La3MnPbO8 (Cmcm)

The starting structure is that of La3PbVO8 (Cmcm), with V replaced by Mn.

Method
VASP relaxed the atoms and the lattice in PBE+U, with PBE PAW potentials (O, Mn_pv, La, Pb_d), a 520 eV cutoff, Gaussian smearing of 0.05 eV, U = 3.9 eV on Mn d and 4×4×3 k-points along the computed cell's own vectors. r2SCAN was run once at that geometry, with no U, from the same starting spins. The spins are collinear and spin–orbit coupling is left out, so no moment has an orbital part. An atom's moment is the part within a sphere round it, so the atoms' moments needn't add up to the cell's. In a test, such moments on V to Ni lay typically 0.2 to 0.4 μB from measured ordered moments. In a test, a search of spin orders like the one below ended with antiparallel spins for three in four known antiferromagnets, and with parallel ones for seven in eight ferromagnets.

Computing times, on virtual CPUs of a shared Intel Xeon server
Method | k-points | Work | Runs | Total CPU time
PBE+U (VASP) | 4×4×3 | 1 cell of 26 atoms, relaxed | 3 | 3.7 h
r2SCAN (VASP) | 4×4×3 | 1 cell of 26 atoms, fixed geometry | 1 | 2.6 h
A total includes any relaxation, mostly from another method's geometry, and further runs for band edges, spin states, other properties or references, whose cells and meshes can differ.

The PBE+U formation energy is against the pure elements, each relaxed by the same method but with no U on Mn. It includes the fitted corrections of Wang et al. (2021) that the Materials Project uses: −0.687 eV for each O and −1.668 eV for each Mn. In a test on known compounds, such values lay typically 0.05 eV per atom from measured enthalpies, and over 0.18 in one case of ten. It doesn't show whether the crystal is stable against other compounds.

Results
Property | Method and value
Net spin moment of the 26-atom cell | PBE+U gives 4.00 μB, r2SCAN gives 3.99 μB
Formation energy | PBE+U gives −2.940 eV/atom
Volume | PBE+U gives 16.29 Å³ per atom

In PBE+U the state given has parallel spins, and a gap at the computed k-points. Its spins started with sizes of 5 μB on Mn. The crystal was first relaxed from a start with parallel spins, and one other pattern of signs was then tried at that geometry. The first state is the one given. The other had antiparallel spins that cancel, and lay 1 meV per atom of Mn above it. So small a difference leaves the true order open. The relaxation kept the symmetry of the atoms and their starting spins. Any distortions of under 0.02 Å were then averaged out.

Structure
The crystal is orthorhombic (Cmcm). Its 26-atom cell in JSON:
{"lattice_angstrom": [[2.9417, -9.0803, 0.0], [2.9417, 9.0803, 0.0], [0.0, 0.0, 7.9303]], "species": ["O", "O", "O", "O", "O", "O", "O", "O", "O", "O", "O", "O", "O", "O", "O", "O", "Mn", "Mn", "La", "La", "La", "La", "La", "La", "Pb", "Pb"], "fractional": [[0.7384, 0.2616, 0.9269], [0.2616, 0.7384, 0.4269], [0.2616, 0.7384, 0.0731], [0.7384, 0.2616, 0.5731], [0.2418, 0.2418, 0.0], [0.7582, 0.7582, 0.5], [0.7582, 0.7582, 0.0], [0.2418, 0.2418, 0.5], [0.8666, 0.6334, 0.25], [0.1334, 0.3666, 0.75], [0.6334, 0.8666, 0.75], [0.3666, 0.1334, 0.25], [0.3929, 0.1397, 0.75], [0.6071, 0.8603, 0.25], [0.1397, 0.3929, 0.25], [0.8603, 0.6071, 0.75], [0.6861, 0.3139, 0.75], [0.3139, 0.6861, 0.25], [0.5063, 0.4937, 0.25], [0.4937, 0.5063, 0.75], [0.1034, 0.8966, 0.0118], [0.8966, 0.1034, 0.5118], [0.8966, 0.1034, 0.9882], [0.1034, 0.8966, 0.4882], [0.7096, 0.2904, 0.25], [0.2904, 0.7096, 0.75]]}

Spin moments in μB, in the same order of atoms:
PBE+U: −0.02 −0.02 −0.02 −0.02 0.00 0.00 0.00 0.00 0.00 0.00 0.00 0.00 0.00 0.00 0.00 0.00 1.96 1.96 0.00 0.00 0.00 0.00 0.00 0.00 0.00 0.00
r2SCAN: 0.04 0.04 0.04 0.04 0.00 0.00 0.00 0.00 0.00 0.00 0.00 0.00 0.04 0.04 0.04 0.04 1.73 1.73 0.00 0.00 0.00 0.00 0.00 0.00 0.00 0.00